Relaxed structures: RuCo3Ni3

Biaxial strain was applied to RuCo3Ni3 in the (0001) plane. Positive strain is tensile. The atoms and the rest of the lattice relaxed, so that the only stress is the imposed one.

RuCo3Ni3 (R3m), +0.75% biaxial strain in the (0001) plane, spin-polarized, relaxed in r2SCAN:
{"group": "R3m", "cell": {"a": 2.546, "c": 42.642}, "sites": [["Co", "3a", 0, 0, 0.0029], ["Co", "3a", 0, 0, 0.5684], ["Co", "3a", 0, 0, 0.8554], ["Ni", "3a", 0, 0, 0.1422], ["Ni", "3a", 0, 0, 0.4291], ["Ni", "3a", 0, 0, 0.716], ["Ru", "3a", 0, 0, 0.286]]}

RuCo3Ni3 (R3m), +0.75% biaxial strain in the (0001) plane, spin-polarized, relaxed in PBEsol:
{"group": "R3m", "cell": {"a": 2.524, "c": 42.069}, "sites": [["Co", "3a", 0, 0, 0.0021], ["Co", "3a", 0, 0, 0.5689], ["Co", "3a", 0, 0, 0.8561], ["Ni", "3a", 0, 0, 0.1427], ["Ni", "3a", 0, 0, 0.429], ["Ni", "3a", 0, 0, 0.7153], ["Ru", "3a", 0, 0, 0.2859]]}

RuCo3Ni3 (R3m), +1.5% biaxial strain in the (0001) plane, spin-polarized, relaxed in r2SCAN:
{"group": "R3m", "cell": {"a": 2.565, "c": 42.461}, "sites": [["Co", "3a", 0, 0, 0.0029], ["Co", "3a", 0, 0, 0.5685], ["Co", "3a", 0, 0, 0.8554], ["Ni", "3a", 0, 0, 0.1421], ["Ni", "3a", 0, 0, 0.4291], ["Ni", "3a", 0, 0, 0.716], ["Ru", "3a", 0, 0, 0.286]]}

RuCo3Ni3 (R3m), +1.5% biaxial strain in the (0001) plane, spin-polarized, relaxed in PBEsol:
{"group": "R3m", "cell": {"a": 2.543, "c": 41.892}, "sites": [["Co", "3a", 0, 0, 0.0021], ["Co", "3a", 0, 0, 0.5689], ["Co", "3a", 0, 0, 0.8561], ["Ni", "3a", 0, 0, 0.1427], ["Ni", "3a", 0, 0, 0.429], ["Ni", "3a", 0, 0, 0.7153], ["Ru", "3a", 0, 0, 0.2859]]}

RuCo3Ni3 (R3m), +2.25% biaxial strain in the (0001) plane, spin-polarized, relaxed in r2SCAN:
{"group": "R3m", "cell": {"a": 2.584, "c": 42.28}, "sites": [["Co", "3a", 0, 0, 0.0029], ["Co", "3a", 0, 0, 0.5685], ["Co", "3a", 0, 0, 0.8553], ["Ni", "3a", 0, 0, 0.1421], ["Ni", "3a", 0, 0, 0.4291], ["Ni", "3a", 0, 0, 0.7161], ["Ru", "3a", 0, 0, 0.286]]}

RuCo3Ni3 (R3m), +2.25% biaxial strain in the (0001) plane, spin-polarized, relaxed in PBEsol:
{"group": "R3m", "cell": {"a": 2.562, "c": 41.72}, "sites": [["Co", "3a", 0, 0, 0.1439], ["Co", "3a", 0, 0, 0.4311], ["Co", "3a", 0, 0, 0.9979], ["Ni", "3a", 0, 0, 0.2847], ["Ni", "3a", 0, 0, 0.571], ["Ni", "3a", 0, 0, 0.8573], ["Ru", "3a", 0, 0, 0.7141]]}

RuCo3Ni3 (R3m), +2.25% biaxial strain in the (0001) plane, other dimensions held, spin-polarized, relaxed in r2SCAN:
{"group": "R3m", "cell": {"a": 2.584, "c": 42.824}, "sites": [["Co", "3a", 0, 0, 0.0028], ["Co", "3a", 0, 0, 0.5686], ["Co", "3a", 0, 0, 0.8553], ["Ni", "3a", 0, 0, 0.1421], ["Ni", "3a", 0, 0, 0.4291], ["Ni", "3a", 0, 0, 0.716], ["Ru", "3a", 0, 0, 0.286]]}

RuCo3Ni3 (R3m), +2.25% biaxial strain in the (0001) plane, other dimensions held, spin-polarized, relaxed in PBEsol:
{"group": "R3m", "cell": {"a": 2.562, "c": 42.249}, "sites": [["Co", "3a", 0, 0, 0.1438], ["Co", "3a", 0, 0, 0.431], ["Co", "3a", 0, 0, 0.998], ["Ni", "3a", 0, 0, 0.2848], ["Ni", "3a", 0, 0, 0.571], ["Ni", "3a", 0, 0, 0.8573], ["Ru", "3a", 0, 0, 0.7141]]}
